Relaxed structures: ZrTiO4

In ZrTiO4, one Zr atom in 6 was replaced by V or Hf. All runs used one cell of 36 atoms, in which the atoms and the lattice relaxed.

V substituting for Zr in ZrTiO4 (P2/c), 1 in 6, spin-polarized, relaxed in PBEsol:
36
Lattice="-2.54 4.8186 5.4574 -5.7113 0.0295 -5.4798 -3.1361 -4.8046 5.4652" pbc="T T T"
O -5.336 0.946 -3.345
O -6.139 -0.977 -2.078
Ti -4.332 0.013 -2.055
V -5.763 -2.463 -0.873
O -7.584 -3.368 -0.782
O -4.195 -1.408 -0.735
O -4.526 1.377 -0.72
Zr -8.624 -2.366 0.7
O -6.766 -1.352 0.671
O -7.386 1.404 0.716
O -1.617 1.379 0.74
Zr -5.568 2.441 0.718
Ti -7.018 -0.06 1.943
O -3.244 -0.944 2.116
O -8.824 -0.824 2.117
Ti -1.425 -0.042 2.099
O -5.28 0.935 2.062
O -5.801 3.886 2.126
O -5.621 -3.879 3.386
O -6.057 -0.926 3.366
Ti -4.281 0.01 3.404
Ti -10.024 0.062 3.4
O -2.479 0.95 3.352
O -8.023 1.146 3.425
O -9.716 -1.316 4.71
O -4.557 1.411 4.703
Zr -2.711 2.419 4.738
Zr -5.813 -2.406 4.774
O -3.99 -1.346 4.774
O -6.868 -1.347 6.203
O -7.48 1.397 6.157
Zr -5.625 2.424 6.153
O -3.77 3.451 6.173
Ti -7.156 0.072 7.476
O -5.339 0.958 7.523
O -6.038 -0.874 8.836

Hf substituting for Zr in ZrTiO4 (P2/c), 1 in 6, relaxed in PBEsol:
36
Lattice="-2.5567 4.8364 5.487 -5.7532 0.0021 -5.4873 -3.1963 -4.8347 5.4872" pbc="T T T"
O -5.373 0.936 -3.364
O -6.145 -0.944 -2.116
Ti -4.317 -0.001 -2.074
O -7.736 -3.447 -0.734
Hf -5.915 -2.415 -0.724
O -4.093 -1.386 -0.735
O -4.549 1.378 -0.732
Zr -8.784 -2.414 0.729
O -6.948 -1.377 0.731
O -7.426 1.383 0.73
O -1.668 1.379 0.733
Zr -5.594 2.42 0.725
O -9.005 -0.931 2.12
O -3.26 -0.939 2.12
Ti -7.187 0.007 2.077
Ti -1.44 -0.004 2.079
O -5.372 0.941 2.12
O -5.816 3.899 2.12
O -5.693 -3.899 3.37
O -6.131 -0.938 3.368
Ti -10.065 0.006 3.411
Ti -4.316 0 3.413
O -8.239 0.949 3.371
O -2.497 0.941 3.365
Zr -5.91 -2.418 4.763
O -9.832 -1.372 4.752
O -4.077 -1.378 4.758
O -4.551 1.38 4.753
Zr -2.718 2.421 4.758
O -6.956 -1.378 6.221
O -7.436 1.381 6.216
Zr -5.597 2.419 6.212
O -3.765 3.458 6.216
Ti -7.194 0.003 7.56
O -5.374 0.941 7.604
O -6.133 -0.932 8.854
